Relaxed structures: B7NP6

In B7NP6, every P atom was replaced by As or Sb. Each began in the structure of B7NP6, and the atoms and the lattice relaxed within its symmetry.

B7NAs6 (I-4m2), unstable to distortion according to a learned potential, relaxed in PBEsol:
{"group": "I-4m2", "cell": {"a": 3.275, "c": 32.256}, "sites": [["As", "4f", 0, 0.5, 0.1125], ["As", "4f", 0, 0.5, 0.5375], ["As", "4f", 0, 0.5, 0.6872], ["B", "2a", 0, 0, 0], ["B", "4e", 0, 0, 0.1499], ["B", "4e", 0, 0, 0.2755], ["B", "4e", 0, 0, 0.425], ["N", "2c", 0, 0.5, 0.25]]}

B7NAs6 (I-4m2), unstable to distortion according to a learned potential, relaxed in HSE06:
{"group": "I-4m2", "cell": {"a": 3.276, "c": 32.286}, "sites": [["As", "4f", 0, 0.5, 0.1124], ["As", "4f", 0, 0.5, 0.5375], ["As", "4f", 0, 0.5, 0.687], ["B", "2a", 0, 0, 0], ["B", "4e", 0, 0, 0.1498], ["B", "4e", 0, 0, 0.2757], ["B", "4e", 0, 0, 0.4251], ["N", "2c", 0, 0.5, 0.25]]}

B7NSb6 (I-4m2), unstable to distortion according to a learned potential, relaxed in PBEsol:
{"group": "I-4m2", "cell": {"a": 3.574, "c": 35.006}, "sites": [["B", "2a", 0, 0, 0], ["B", "4e", 0, 0, 0.1521], ["B", "4e", 0, 0, 0.2727], ["B", "4e", 0, 0, 0.4239], ["N", "2c", 0, 0.5, 0.25], ["Sb", "4f", 0, 0.5, 0.1142], ["Sb", "4f", 0, 0.5, 0.5381], ["Sb", "4f", 0, 0.5, 0.6899]]}

B7NSb6 (I-4m2), unstable to distortion according to a learned potential, relaxed in HSE06:
{"group": "I-4m2", "cell": {"a": 3.577, "c": 35.058}, "sites": [["B", "2a", 0, 0, 0], ["B", "4e", 0, 0, 0.1517], ["B", "4e", 0, 0, 0.2734], ["B", "4e", 0, 0, 0.4241], ["N", "2c", 0, 0.5, 0.25], ["Sb", "4f", 0, 0.5, 0.1138], ["Sb", "4f", 0, 0.5, 0.538], ["Sb", "4f", 0, 0.5, 0.6894]]}

B7NAs6 (I-4m2), held on the lattice of B7NP6, relaxed in HSE06:
{"group": "I-4m2", "cell": {"a": 3.121, "c": 30.787}, "sites": [["As", "4f", 0, 0.5, 0.1126], ["As", "4f", 0, 0.5, 0.5376], ["As", "4f", 0, 0.5, 0.6874], ["B", "2a", 0, 0, 0], ["B", "4e", 0, 0, 0.1502], ["B", "4e", 0, 0, 0.2744], ["B", "4e", 0, 0, 0.4249], ["N", "2c", 0, 0.5, 0.25]]}
